ScWSiGe (Pmc21)

This crystal was modelled from ScVSiGe (Pmc21; itself made from ZrSi by substitution) by replacing V by W.

PBEsol: plane-wave DFT (GPAW), gave the structure
SevenNet-l3i5: machine-learned potential, relaxed for itself
r2SCAN: meta-GGA DFT (VASP), at the PBEsol geometry

Computing times, on virtual CPUs of a shared server
Method | k-points | One run
PBEsol (GPAW) | 10×7×5 | 5 min on 2 CPUs
r2SCAN (VASP) | 10×7×5 | not given
SevenNet-l3i5 | n/a | under 1 s on 1 CPU
One run is the wall time to compute the 8-atom cell from scratch, at fixed geometry with those k-points, plus any analysis of its bands, orbitals and charges, which differs between methods.

The density of states is a broadened average over interpolated bands, and can be 20% or more from the value at the Fermi level itself.

Method | Formation energy (eV/atom) | Volume per atom (Å³) | Bulk modulus (GPa) | Density of states at E_F (states/eV per atom)
PBEsol | −0.298 | 15.86 | n/a | 0.64
SevenNet-l3i5 | −0.337 | 16.12 | 160 | n/a
r2SCAN | n/a | n/a | n/a | 0.58

It has no band gap in PBEsol, and the states at the Fermi level are mainly W d and Sc d.

At 0 K, SevenNet-l3i5 finds no imaginary vibration in a supercell of 64 atoms.

data_ScWSiGe
_symmetry_space_group_name_H-M 'Pmc21'
_symmetry_Int_Tables_number 26
_cell_length_a 4.066
_cell_length_b 4.967
_cell_length_c 6.282
_cell_angle_alpha 90
_cell_angle_beta 90
_cell_angle_gamma 90
loop_
_atom_site_label
_atom_site_fract_x
_atom_site_fract_y
_atom_site_fract_z
Si1 0 0.3896 0.0429
Sc1 0.5 0.3951 0.3224
W1 0 0.1166 0.6781
Ge1 0.5 0.0943 0.9566